Relaxed structures: LaHfN2

In LaHfN2, every La atom was replaced by Y, Ce or Lu. Each began in the structure of LaHfN2, and the atoms and the lattice relaxed within its symmetry.

YHfN2 (P4/mmm), held on the lattice of LaHfN2, relaxed in PBEsol (VASP):
{"group": "P4/mmm", "cell": {"a": 3.458, "c": 4.871}, "sites": [["Hf", "1d", 0.5, 0.5, 0.5], ["N", "1b", 0, 0, 0.5], ["N", "1c", 0.5, 0.5, 0], ["Y", "1a", 0, 0, 0]]}
